MgGeBr6 (R3)

The starting structure is that of BiI3 (R-3), with I replaced by Br and Bi replaced by equal parts of Mg and Ge in one ordered arrangement.

We optimised the atoms and lattice with plane-wave PBE+D3(BJ) in GPAW, keeping the symmetry. We then ran the hybrid HSE06 (VASP) and r2SCAN (VASP) on the result. For comparison we relaxed it with the machine-learned potential SevenNet-0+D3(BJ).

Computing times, on virtual CPUs of a shared server
Method | k-points | One run
PBE+D3(BJ) (GPAW) | 5×5×5 | 3.5 min on 4 CPUs
r2SCAN (VASP) | 5×5×5 | not given
HSE06 (VASP) | 3×3×3 | not given
SevenNet-0+D3(BJ) | n/a | under 1 s on 1 CPU
One run is the wall time to compute the 8-atom cell from scratch, at fixed geometry with those k-points, plus any analysis of its bands, orbitals and charges, which differs between methods.

The formation energy's elemental references include the Br2 molecule.

data_MgGeBr6
_symmetry_space_group_name_H-M 'R3'
_symmetry_Int_Tables_number 146
_cell_length_a 6.512
_cell_length_b 6.512
_cell_length_c 18.507
_cell_angle_alpha 90
_cell_angle_beta 90
_cell_angle_gamma 120
loop_
_atom_site_label
_atom_site_fract_x
_atom_site_fract_y
_atom_site_fract_z
Mg1 0 0 0.6654
Ge1 0 0 0.3336
Br1 0.0033 0.3144 0.2537
Br2 0.0147 0.6552 0.0799

Mg has 6 Br at 2.65 to 2.66 Å; Ge has 6 Br at 2.52 Å.

Property | Method and value
Band gap (eV) | PBE+D3(BJ) gives 1.42, HSE06 gives 2.48, r2SCAN gives 1.74
Formation energy (eV/atom) | PBE+D3(BJ) gives −1.090, SevenNet-0+D3(BJ) gives −1.144
Volume per atom (Å³) | PBE+D3(BJ) gives 28.32, SevenNet-0+D3(BJ) gives 29.43
Bulk modulus (GPa) | SevenNet-0+D3(BJ) gives 13
Harmonic-mean electron mass (m_e) | PBE+D3(BJ) gives 0.591, r2SCAN gives 0.715

In PBE+D3(BJ) the gap is nearly direct; the valence edge is mainly Br p; the conduction edge is mainly Br p and Ge s.

At 0 K, SevenNet-0+D3(BJ) finds no imaginary vibration in a supercell of 64 atoms.